Relaxed structures: InAl2As3

In InAl2As3, one As atom in 12 (next to 3 Al and 1 In) was replaced by P or Ge. All runs used one cell of 24 atoms, in which the atoms and the lattice relaxed.

InAl2As3 (started in C222), relaxed in r2SCAN+D3(BJ) (GPAW):
{"group": "P2", "cell": {"a": 5.791, "b": 5.794, "c": 9.139, "beta": 108.47}, "sites": [["Al", "1a", 0, 0, 0], ["Al", "1c", 0.5, 0.5, 0], ["Al", "2e", 0.1638, 0.5, 0.3276], ["As", "1b", 0, 0.7239, 0.5], ["As", "1d", 0.5, 0.276, 0.5], ["As", "2e", 0.1605, 0.258, 0.8421], ["As", "2e", 0.3184, 0.742, 0.1579], ["In", "2e", 0.3339, 0, 0.6679]]}

InAl2As3 (C222), relaxed in LDA (CP2K):
{"group": "C222", "cell": {"a": 5.767, "b": 17.254, "c": 5.767}, "sites": [["Al", "2a", 0, 0, 0], ["Al", "2c", 0, 0.5, 0.5], ["Al", "4h", 0, 0.1638, 0.5], ["As", "4k", 0.25, 0.25, 0.7236], ["As", "8l", 0.2392, 0.0789, 0.2583], ["In", "4g", 0, 0.334, 0]]}

P substituting for As (next to 3 Al and 1 In) in InAl2As3 (C222), 1 in 12, relaxed in PBEsol (GPAW):
24
Lattice="0.0024 5.7968 5.7982 0.0009 5.794 -5.7954 -8.6681 -0.0018 2.8972" pbc="T T T"
Al 0.001 5.794 -5.792
In -2.847 5.826 -2.874
Al -0.037 8.663 -2.859
As -4.319 4.212 -1.452
As -7.312 7.289 -1.489
P -1.37 7.287 -1.391
Al -8.662 2.896 -0.003
Al -2.843 2.898 0.008
In -5.787 5.792 0.001
Al -0.033 5.835 -0.027
Al -2.795 8.658 -0.032
As -1.365 4.304 1.393
As -4.316 7.39 1.432
As -1.371 10.096 1.393
As -4.345 1.591 1.458
As -7.311 4.315 1.511
As -7.305 10.084 1.51
Al -5.844 2.904 2.908
In -2.88 5.795 2.897
Al -5.808 8.698 2.891
As -4.319 4.184 4.347
As -7.286 7.287 4.279
As -1.37 7.29 4.408
In -5.786 5.775 5.795

P substituting for As (next to 3 Al and 1 In) in InAl2As3 (C222), 1 in 12, relaxed in LDA (CP2K):
24
Lattice="0.0023 5.7507 5.7518 0.0008 5.748 -5.7491 -8.6001 -0.0017 2.8741" pbc="T T T"
Al 0.001 5.748 -5.746
In -2.825 5.779 -2.851
Al -0.035 8.595 -2.837
As -7.259 7.234 -1.483
As -4.286 4.17 -1.441
P -1.356 7.232 -1.376
Al -8.594 2.873 -0.003
Al -2.82 2.875 0.007
In -5.743 5.746 0.001
Al -0.031 5.787 -0.026
Al -2.774 8.591 -0.031
As -4.31 1.587 1.446
As -1.351 4.266 1.377
As -4.282 7.34 1.421
As -1.356 10.013 1.377
As -7.257 4.277 1.503
As -7.252 10.001 1.503
Al -5.799 2.881 2.885
In -2.856 5.749 2.875
Al -5.764 8.629 2.867
As -7.233 7.233 4.241
As -4.286 4.143 4.312
As -1.355 7.235 4.377
In -5.741 5.73 5.749

Ge substituting for As (next to 3 Al and 1 In) in InAl2As3 (C222), 1 in 12, relaxed in PBEsol (GPAW):
24
Lattice="-0.0044 5.7808 5.7671 0.0023 5.818 -5.8045 -8.7946 -0.0078 2.8977" pbc="T T T"
In -2.901 5.84 -2.85
As -4.396 4.205 -1.463
As -7.382 7.298 -1.549
Ge -1.345 7.333 -1.385
Al -2.874 2.905 -0.012
In -5.886 5.791 -0.021
Al -2.946 8.677 -0.04
As -4.357 1.584 1.448
As -1.383 4.301 1.372
As -4.431 7.381 1.444
As -1.413 10.096 1.353
As -7.396 4.28 1.489
As -7.391 10.116 1.469
Al -5.892 2.881 2.865
Al -8.785 5.779 2.869
In -2.924 5.783 2.863
Al -5.942 8.691 2.882
Al -0.021 8.684 2.86
As -4.422 4.217 4.325
As -7.411 7.274 4.275
As -1.402 7.274 4.368
Al -8.778 2.877 5.769
In -5.874 5.806 5.785
Al -0.014 5.777 5.763

Ge substituting for As (next to 3 Al and 1 In) in InAl2As3 (C222), 1 in 12, relaxed in r2SCAN+D3(BJ) (GPAW):
24
Lattice="-0.0045 5.7581 5.7412 0.0046 5.7992 -5.7824 -8.7743 -0.0105 2.8876" pbc="T T T"
In -2.898 5.82 -2.839
As -4.384 4.181 -1.456
As -7.367 7.274 -1.547
Ge -1.335 7.311 -1.381
Al -2.864 2.893 -0.011
In -5.873 5.768 -0.023
Al -2.941 8.646 -0.042
As -1.401 10.056 1.342
As -4.35 1.587 1.441
As -1.376 4.283 1.361
As -4.42 7.359 1.435
As -7.381 4.261 1.485
As -7.374 10.077 1.466
In -2.916 5.76 2.849
Al -0.018 8.65 2.848
Al -5.882 2.87 2.855
Al -8.762 5.756 2.859
Al -5.925 8.658 2.867
As -4.412 4.193 4.305
As -7.394 7.251 4.253
As -1.395 7.247 4.351
Al -8.757 2.865 5.747
Al -0.014 5.755 5.737
In -5.862 5.781 5.759

Ge substituting for As (next to 3 Al and 1 In) in InAl2As3 (C222), 1 in 12, relaxed in LDA (CP2K):
24
Lattice="-0.0037 5.7347 5.7191 0.0018 5.7711 -5.7556 -8.7213 -0.0077 2.8726" pbc="T T T"
In -2.876 5.797 -2.823
As -4.359 4.163 -1.452
As -7.327 7.243 -1.538
Ge -1.328 7.276 -1.369
Al -2.848 2.883 -0.011
In -5.837 5.745 -0.021
Al -8.71 8.621 -0.032
Al -2.913 8.604 -0.044
As -1.396 10.013 1.339
As -4.323 1.58 1.436
As -1.366 4.263 1.356
As -4.391 7.332 1.429
As -7.34 4.244 1.482
As -7.337 10.03 1.461
Al -5.846 2.859 2.842
Al -8.717 5.737 2.841
In -2.898 5.737 2.839
Al -0.018 8.615 2.836
Al -5.892 8.622 2.855
As -7.353 7.219 4.233
As -4.383 4.172 4.289
As -1.385 7.219 4.337
Al -0.013 5.731 5.716
In -5.826 5.757 5.735
